Relaxed structures: TiNb4

In TiNb4, every Ti atom was replaced by Zr or Hf. Each began in the structure of TiNb4, and the atoms and the lattice relaxed within its symmetry.

TiNb4 (R-3m), relaxed in OFR2 (VASP):
{"group": "R-3m", "cell": {"a": 4.669, "c": 13.885}, "sites": [["Nb", "6c", 0, 0, 0.2046], ["Nb", "6c", 0, 0, 0.4009], ["Ti", "3a", 0, 0, 0]]}

TiNb4 (R-3m), relaxed in HSE12 (our DFT code):
{"group": "R-3m", "cell": {"a": 4.713, "c": 13.794}, "sites": [["Nb", "6c", 0, 0, 0.2056], ["Nb", "6c", 0, 0, 0.4012], ["Ti", "3a", 0, 0, 0]]}

TiNb4 (R-3m), relaxed in BLYP (SIESTA):
{"group": "R-3m", "cell": {"a": 4.767, "c": 14.198}, "sites": [["Nb", "6c", 0, 0, 0.2045], ["Nb", "6c", 0, 0, 0.4008], ["Ti", "3a", 0, 0, 0]]}

ZrNb4 (R-3m), relaxed in PBEsol (our DFT code):
{"group": "R-3m", "cell": {"a": 4.698, "c": 14.338}, "sites": [["Nb", "6c", 0, 0, 0.2038], ["Nb", "6c", 0, 0, 0.4058], ["Zr", "3a", 0, 0, 0]]}

ZrNb4 (R-3m), relaxed in LDA (VASP):
{"group": "R-3m", "cell": {"a": 4.676, "c": 14.299}, "sites": [["Nb", "6c", 0, 0, 0.2037], ["Nb", "6c", 0, 0, 0.4051], ["Zr", "3a", 0, 0, 0]]}

ZrNb4 (R-3m), relaxed in r2SCAN+SOC (our DFT code):
{"group": "R-3m", "cell": {"a": 4.761, "c": 14.428}, "sites": [["Nb", "6c", 0, 0, 0.2041], ["Nb", "6c", 0, 0, 0.4064], ["Zr", "3a", 0, 0, 0]]}

ZrNb4 (R-3m), relaxed in OFR2 (VASP):
{"group": "R-3m", "cell": {"a": 4.719, "c": 14.366}, "sites": [["Nb", "6c", 0, 0, 0.2041], ["Nb", "6c", 0, 0, 0.406], ["Zr", "3a", 0, 0, 0]]}

ZrNb4 (R-3m), relaxed in HSE06 (our DFT code):
{"group": "R-3m", "cell": {"a": 4.727, "c": 14.531}, "sites": [["Nb", "6c", 0, 0, 0.2042], ["Nb", "6c", 0, 0, 0.4087], ["Zr", "3a", 0, 0, 0]]}

ZrNb4 (R-3m), relaxed in HSE12 (our DFT code):
{"group": "R-3m", "cell": {"a": 4.729, "c": 14.539}, "sites": [["Nb", "6c", 0, 0, 0.204], ["Nb", "6c", 0, 0, 0.409], ["Zr", "3a", 0, 0, 0]]}

ZrNb4 (R-3m), relaxed in BLYP (SIESTA):
{"group": "R-3m", "cell": {"a": 4.814, "c": 14.736}, "sites": [["Nb", "6c", 0, 0, 0.2047], ["Nb", "6c", 0, 0, 0.406], ["Zr", "3a", 0, 0, 0]]}

HfNb4 (R-3m), relaxed in PBEsol (our DFT code):
{"group": "R-3m", "cell": {"a": 4.711, "c": 14.186}, "sites": [["Hf", "3a", 0, 0, 0], ["Nb", "6c", 0, 0, 0.2053], ["Nb", "6c", 0, 0, 0.4053]]}

HfNb4 (R-3m), relaxed in LDA (VASP):
{"group": "R-3m", "cell": {"a": 4.684, "c": 14.151}, "sites": [["Hf", "3a", 0, 0, 0], ["Nb", "6c", 0, 0, 0.2049], ["Nb", "6c", 0, 0, 0.4046]]}

HfNb4 (R-3m), relaxed in r2SCAN+SOC (our DFT code):
{"group": "R-3m", "cell": {"a": 4.769, "c": 14.261}, "sites": [["Hf", "3a", 0, 0, 0], ["Nb", "6c", 0, 0, 0.2058], ["Nb", "6c", 0, 0, 0.4054]]}

HfNb4 (R-3m), relaxed in OFR2 (VASP):
{"group": "R-3m", "cell": {"a": 4.731, "c": 14.182}, "sites": [["Hf", "3a", 0, 0, 0], ["Nb", "6c", 0, 0, 0.2057], ["Nb", "6c", 0, 0, 0.4051]]}

HfNb4 (R-3m), relaxed in HSE06 (our DFT code):
{"group": "R-3m", "cell": {"a": 4.761, "c": 14.283}, "sites": [["Hf", "3a", 0, 0, 0], ["Nb", "6c", 0, 0, 0.2063], ["Nb", "6c", 0, 0, 0.4071]]}

HfNb4 (R-3m), relaxed in HSE12 (our DFT code):
{"group": "R-3m", "cell": {"a": 4.782, "c": 14.178}, "sites": [["Hf", "3a", 0, 0, 0], ["Nb", "6c", 0, 0, 0.2065], ["Nb", "6c", 0, 0, 0.4062]]}

HfNb4 (R-3m), relaxed in BLYP (SIESTA):
{"group": "R-3m", "cell": {"a": 4.824, "c": 14.555}, "sites": [["Hf", "3a", 0, 0, 0], ["Nb", "6c", 0, 0, 0.206], ["Nb", "6c", 0, 0, 0.4051]]}

HfNb4 (R-3m), held on the lattice of TiNb4, relaxed in r2SCAN (our DFT code):
{"group": "R-3m", "cell": {"a": 4.705, "c": 13.947}, "sites": [["Hf", "3a", 0, 0, 0], ["Nb", "6c", 0, 0, 0.2056], ["Nb", "6c", 0, 0, 0.4047]]}

HfNb4 (R-3m), held on the lattice of TiNb4, relaxed in PBEsol (our DFT code):
{"group": "R-3m", "cell": {"a": 4.649, "c": 13.862}, "sites": [["Hf", "3a", 0, 0, 0], ["Nb", "6c", 0, 0, 0.2051], ["Nb", "6c", 0, 0, 0.4047]]}

HfNb4 (R-3m), held on the lattice of TiNb4, relaxed in LDA (VASP):
{"group": "R-3m", "cell": {"a": 4.628, "c": 13.827}, "sites": [["Hf", "3a", 0, 0, 0], ["Nb", "6c", 0, 0, 0.2044], ["Nb", "6c", 0, 0, 0.4039]]}

HfNb4 (R-3m), held on the lattice of TiNb4, relaxed in r2SCAN+SOC (our DFT code):
{"group": "R-3m", "cell": {"a": 4.705, "c": 13.95}, "sites": [["Hf", "3a", 0, 0, 0], ["Nb", "6c", 0, 0, 0.2056], ["Nb", "6c", 0, 0, 0.4047]]}

HfNb4 (R-3m), held on the lattice of TiNb4, relaxed in OFR2 (VASP):
{"group": "R-3m", "cell": {"a": 4.669, "c": 13.883}, "sites": [["Hf", "3a", 0, 0, 0], ["Nb", "6c", 0, 0, 0.2054], ["Nb", "6c", 0, 0, 0.4045]]}

HfNb4 (R-3m), held on the lattice of TiNb4, relaxed in HSE06 (our DFT code):
{"group": "R-3m", "cell": {"a": 4.708, "c": 13.825}, "sites": [["Hf", "3a", 0, 0, 0], ["Nb", "6c", 0, 0, 0.2067], ["Nb", "6c", 0, 0, 0.4058]]}

HfNb4 (R-3m), held on the lattice of TiNb4, relaxed in HSE12 (our DFT code):
{"group": "R-3m", "cell": {"a": 4.714, "c": 13.786}, "sites": [["Hf", "3a", 0, 0, 0], ["Nb", "6c", 0, 0, 0.2069], ["Nb", "6c", 0, 0, 0.4054]]}

HfNb4 (R-3m), held on the lattice of TiNb4, relaxed in BLYP (SIESTA):
{"group": "R-3m", "cell": {"a": 4.767, "c": 14.194}, "sites": [["Hf", "3a", 0, 0, 0], ["Nb", "6c", 0, 0, 0.2057], ["Nb", "6c", 0, 0, 0.4044]]}
